Relaxed structures: MgCdSn2O6

In MgCdSn2O6, every Mg atom was replaced by Cu or Zn. Each began in the structure of MgCdSn2O6, and the atoms and the lattice relaxed within its symmetry.

MgCdSn2O6 (R3), relaxed in SCAN (GPAW):
{"group": "R3", "cell": {"a": 5.372, "c": 14.401}, "sites": [["Cd", "3a", 0, 0, 0.37], ["Mg", "3a", 0, 0, 0.6427], ["O", "9b", 0.0005, 0.3105, 0.2434], ["O", "9b", 0.0256, 0.6249, 0.4178], ["Sn", "3a", 0, 0, 0.153], ["Sn", "3a", 0, 0, 0.8508]]}

ZnCdSn2O6 (R3), relaxed in SCAN (GPAW):
{"group": "R3", "cell": {"a": 5.387, "c": 14.404}, "sites": [["Cd", "3a", 0, 0, 0.37], ["O", "9b", 0.0241, 0.6276, 0.4196], ["O", "9b", 0.0244, 0.3552, 0.9112], ["Sn", "3a", 0, 0, 0.1534], ["Sn", "3a", 0, 0, 0.8491], ["Zn", "3a", 0, 0, 0.6351]]}
